Relaxed structures: PbS

Superlattices of PbS and PbSe were built with (001) interfaces. Each has n planes of S and then n of Se, and n was varied. Each stands free: its atoms and lattice relaxed, so the two kinds of layer share one in-plane lattice. The two pure crystals are given unstrained, in the same structure.

Pb2SeS (P4/mmm), 1 + 1 superlattice, relaxed in PBE (VASP):
{"group": "P4/mmm", "cell": {"a": 4.327, "c": 6.114}, "sites": [["Pb", "1a", 0, 0, 0], ["Pb", "1d", 0.5, 0.5, 0.5], ["S", "1b", 0, 0, 0.5], ["Se", "1c", 0.5, 0.5, 0]]}

Pb2SeS (P4/nmm), 2 + 2 superlattice, relaxed in PBE (VASP):
{"group": "P4/nmm", "origin": 2, "cell": {"a": 4.323, "c": 12.252}, "sites": [["Pb", "2c", 0.25, 0.25, 0.3695], ["Pb", "2c", 0.25, 0.25, 0.8798], ["S", "2c", 0.25, 0.25, 0.1228], ["Se", "2c", 0.25, 0.25, 0.6261]]}

Pb2SeS (P4/mmm), 3 + 3 superlattice, relaxed in PBE (VASP):
{"group": "P4/mmm", "cell": {"a": 4.344, "c": 18.134}, "sites": [["Pb", "1a", 0, 0, 0], ["Pb", "1d", 0.5, 0.5, 0.5], ["Pb", "2g", 0, 0, 0.3285], ["Pb", "2h", 0.5, 0.5, 0.1621], ["S", "1c", 0.5, 0.5, 0], ["S", "2g", 0, 0, 0.1636], ["Se", "1b", 0, 0, 0.5], ["Se", "2h", 0.5, 0.5, 0.3306]]}

Pb2SeS (P4/nmm), 4 + 4 superlattice, relaxed in PBE (VASP):
{"group": "P4/nmm", "origin": 2, "cell": {"a": 4.323, "c": 24.503}, "sites": [["Pb", "2c", 0.25, 0.25, 0.0616], ["Pb", "2c", 0.25, 0.25, 0.3072], ["Pb", "2c", 0.25, 0.25, 0.5632], ["Pb", "2c", 0.25, 0.25, 0.8175], ["S", "2c", 0.25, 0.25, 0.1836], ["S", "2c", 0.25, 0.25, 0.9389], ["Se", "2c", 0.25, 0.25, 0.4357], ["Se", "2c", 0.25, 0.25, 0.6909]]}
